BaSr2MgGe2O8 (P-3m1)

This crystal was built from BaSr2MgSi2O8 (P-3m1) by replacing Si by Ge.

The geometry is from PBE (our DFT code, 420 eV cutoff) under symmetry constraints. Single-point runs followed with the hybrid HSE06@PBE (GPAW). Values from the machine-learned potential SevenNet-0+D3(BJ) and r2SCAN (our DFT code) follow a separate relaxation.

Computing times, on virtual CPUs of a shared Intel Xeon (Granite Rapids) server
Method | k-points | One run
PBE (our DFT code) | 5×5×4 | 20 s on 1 CPU
r2SCAN (our DFT code) | 5×5×4 | 39 s on 1 CPU
HSE06@PBE (GPAW) | 3×3×2 | not given
SevenNet-0+D3(BJ) | n/a | 1 s on 1 CPU
One run is the wall time to compute the 14-atom cell from scratch, at fixed geometry with those k-points, plus any analysis of its bands, orbitals and charges, which differs between methods.

The crystal is trigonal, P-3m1 (No. 164), with a = 5.684 Å, c = 7.191 Å. Its sites are O 2d (2/3, 1/3, 0.477), 6i (0.1690, 0.3381, 0.177); Mg 1a (0, 0, 0); Ge 2d (1/3, 2/3, 0.282); Sr 2d (2/3, 1/3, 0.150); Ba 1b (0, 0, 1/2). Ba has 6 O at 2.86 Å; Mg has 6 O at 2.09 Å; Ge has 4 O at 1.74 to 1.79 Å.

Property | PBE | HSE06@PBE | SevenNet-0+D3(BJ) | r2SCAN
Band gap (eV) | 3.75 | 5.47 | n/a | 4.72
Formation energy (eV/atom) | −2.446 | n/a | −2.608 | −2.709
Volume per atom (Å³) | 14.37 | n/a | 14.06 | 13.90
Bulk modulus (GPa) | 88 | n/a | 95 | 101
Harmonic-mean electron mass (m_e) | 0.383 | n/a | n/a | 0.405
Shear modulus (GPa) | 51 | n/a | 53 | 61
Debye temperature from elasticity (K) | 434 | n/a | 441 | 472
Highest TO phonon at Γ (cm⁻¹) | 794 | n/a | 805 | 835

In PBE the gap is direct; the valence edge is mainly O p; the conduction edge is mainly O s, Ge s and O p.

At 0 K, PBE finds it unstable, with imaginary vibration at the zone centre (down to 101i cm⁻¹).